Relaxed structures: Pd7SnP2

In Pd7SnP2, one Pd atom in 21 (12-fold site) was replaced by Zn, Pt or Au. All runs used one cell of 30 atoms, in which the atoms and the lattice relaxed.

Pd7SnP2 (Fmmm), relaxed in PBEsol (our DFT code):
{"group": "Fmmm", "cell": {"a": 5.583, "b": 5.606, "c": 19.42}, "sites": [["P", "8i", 0, 0, 0.1742], ["Pd", "4a", 0, 0, 0], ["Pd", "8f", 0.25, 0.25, 0.25], ["Pd", "16j", 0.25, 0.25, 0.1062], ["Sn", "4b", 0, 0, 0.5]]}

Pd7SnP2 (Fmmm), relaxed in optPBE-vdW (VASP):
{"group": "Fmmm", "cell": {"a": 5.673, "b": 5.735, "c": 19.847}, "sites": [["P", "8i", 0, 0, 0.174], ["Pd", "4a", 0, 0, 0], ["Pd", "8f", 0.25, 0.25, 0.25], ["Pd", "16j", 0.25, 0.25, 0.1063], ["Sn", "4b", 0, 0, 0.5]]}

Zn substituting for Pd (12-fold site) in Pd7SnP2 (Fmmm), 1 in 21, relaxed in r2SCAN (our DFT code):
{"group": "Fmmm", "cell": {"a": 5.658, "b": 17.141, "c": 19.246}, "sites": [["P", "8i", 0, 0, 0.1744], ["P", "16m", 0, 0.1667, 0.3262], ["Pd", "8f", 0.25, 0.25, 0.25], ["Pd", "8h", 0, 0.1664, 0.5], ["Pd", "16j", 0.25, 0.25, 0.1066], ["Pd", "16k", 0.25, 0.0834, 0.25], ["Pd", "32p", 0.2478, 0.0824, 0.1037], ["Sn", "4b", 0, 0, 0.5], ["Sn", "8h", 0, 0.1715, 0], ["Zn", "4a", 0, 0, 0]]}

Zn substituting for Pd (12-fold site) in Pd7SnP2 (Fmmm), 1 in 21, relaxed in PBEsol (our DFT code):
{"group": "Fmmm", "cell": {"a": 5.614, "b": 17.004, "c": 19.148}, "sites": [["P", "8i", 0, 0, 0.1747], ["P", "16m", 0, 0.1667, 0.3257], ["Pd", "8f", 0.25, 0.25, 0.25], ["Pd", "8h", 0, 0.1661, 0.5], ["Pd", "16j", 0.25, 0.25, 0.1067], ["Pd", "16k", 0.25, 0.0833, 0.25], ["Pd", "32p", 0.2481, 0.0825, 0.1041], ["Sn", "4b", 0, 0, 0.5], ["Sn", "8h", 0, 0.1714, 0], ["Zn", "4a", 0, 0, 0]]}

Zn substituting for Pd (12-fold site) in Pd7SnP2 (Fmmm), 1 in 21, relaxed in optPBE-vdW (VASP):
{"group": "Fmmm", "cell": {"a": 5.724, "b": 17.36, "c": 19.549}, "sites": [["P", "8i", 0, 0, 0.1748], ["P", "16m", 0, 0.1668, 0.3257], ["Pd", "8f", 0.25, 0.25, 0.25], ["Pd", "8h", 0, 0.1659, 0.5], ["Pd", "16j", 0.25, 0.25, 0.1068], ["Pd", "16k", 0.25, 0.0833, 0.25], ["Pd", "32p", 0.2479, 0.0825, 0.1041], ["Sn", "4b", 0, 0, 0.5], ["Sn", "8h", 0, 0.172, 0], ["Zn", "4a", 0, 0, 0]]}

Pt substituting for Pd (12-fold site) in Pd7SnP2 (Fmmm), 1 in 21, relaxed in r2SCAN (our DFT code):
{"group": "Fmmm", "cell": {"a": 5.663, "b": 16.829, "c": 19.569}, "sites": [["P", "8i", 0, 0, 0.1749], ["P", "16m", 0, 0.1667, 0.3265], ["Pd", "8f", 0.25, 0.25, 0.25], ["Pd", "8h", 0, 0.1662, 0.5], ["Pd", "16j", 0.25, 0.25, 0.1059], ["Pd", "16k", 0.25, 0.0835, 0.25], ["Pd", "32p", 0.2497, 0.0832, 0.1066], ["Pt", "4a", 0, 0, 0], ["Sn", "4b", 0, 0, 0.5], ["Sn", "8h", 0, 0.1665, 0]]}

Pt substituting for Pd (12-fold site) in Pd7SnP2 (Fmmm), 1 in 21, relaxed in PBEsol (our DFT code):
{"group": "Fmmm", "cell": {"a": 5.614, "b": 16.738, "c": 19.433}, "sites": [["P", "8i", 0, 0, 0.1751], ["P", "16m", 0, 0.1667, 0.3261], ["Pd", "8f", 0.25, 0.25, 0.25], ["Pd", "8h", 0, 0.1661, 0.5], ["Pd", "16j", 0.25, 0.25, 0.106], ["Pd", "16k", 0.25, 0.0835, 0.25], ["Pd", "32p", 0.2497, 0.0832, 0.1067], ["Pt", "4a", 0, 0, 0], ["Sn", "4b", 0, 0, 0.5], ["Sn", "8h", 0, 0.1669, 0]]}

Pt substituting for Pd (12-fold site) in Pd7SnP2 (Fmmm), 1 in 21, relaxed in optPBE-vdW (VASP):
{"group": "Fmmm", "cell": {"a": 5.738, "b": 17.006, "c": 19.874}, "sites": [["P", "8i", 0, 0, 0.1751], ["P", "16m", 0, 0.1667, 0.3263], ["Pd", "8f", 0.25, 0.25, 0.25], ["Pd", "8h", 0, 0.166, 0.5], ["Pd", "16j", 0.25, 0.25, 0.106], ["Pd", "16k", 0.25, 0.0835, 0.25], ["Pd", "32p", 0.2497, 0.0832, 0.1068], ["Pt", "4a", 0, 0, 0], ["Sn", "4b", 0, 0, 0.5], ["Sn", "8h", 0, 0.1667, 0]]}

Au substituting for Pd (12-fold site) in Pd7SnP2 (Fmmm), 1 in 21, relaxed in r2SCAN (our DFT code):
{"group": "Fmmm", "cell": {"a": 5.644, "b": 17.076, "c": 19.485}, "sites": [["Au", "4a", 0, 0, 0], ["P", "8i", 0, 0, 0.1756], ["P", "16m", 0, 0.1669, 0.3261], ["Pd", "8f", 0.25, 0.25, 0.25], ["Pd", "8h", 0, 0.1647, 0.5], ["Pd", "16j", 0.25, 0.25, 0.1062], ["Pd", "16k", 0.25, 0.0836, 0.25], ["Pd", "32p", 0.2495, 0.0833, 0.1066], ["Sn", "4b", 0, 0, 0.5], ["Sn", "8h", 0, 0.1712, 0]]}

Au substituting for Pd (12-fold site) in Pd7SnP2 (Fmmm), 1 in 21, relaxed in PBEsol (our DFT code):
{"group": "Fmmm", "cell": {"a": 5.612, "b": 16.917, "c": 19.363}, "sites": [["Au", "4a", 0, 0, 0], ["P", "8i", 0, 0, 0.1757], ["P", "16m", 0, 0.1669, 0.3257], ["Pd", "8f", 0.25, 0.25, 0.25], ["Pd", "8h", 0, 0.1647, 0.5], ["Pd", "16j", 0.25, 0.25, 0.1064], ["Pd", "16k", 0.25, 0.0836, 0.25], ["Pd", "32p", 0.2496, 0.0834, 0.1067], ["Sn", "4b", 0, 0, 0.5], ["Sn", "8h", 0, 0.171, 0]]}

Au substituting for Pd (12-fold site) in Pd7SnP2 (Fmmm), 1 in 21, relaxed in optPBE-vdW (VASP):
{"group": "Fmmm", "cell": {"a": 5.706, "b": 17.301, "c": 19.791}, "sites": [["Au", "4a", 0, 0, 0], ["P", "8i", 0, 0, 0.1758], ["P", "16m", 0, 0.1669, 0.3258], ["Pd", "8f", 0.25, 0.25, 0.25], ["Pd", "8h", 0, 0.1643, 0.5], ["Pd", "16j", 0.25, 0.25, 0.1064], ["Pd", "16k", 0.25, 0.0836, 0.25], ["Pd", "32p", 0.2495, 0.0834, 0.1069], ["Sn", "4b", 0, 0, 0.5], ["Sn", "8h", 0, 0.1715, 0]]}
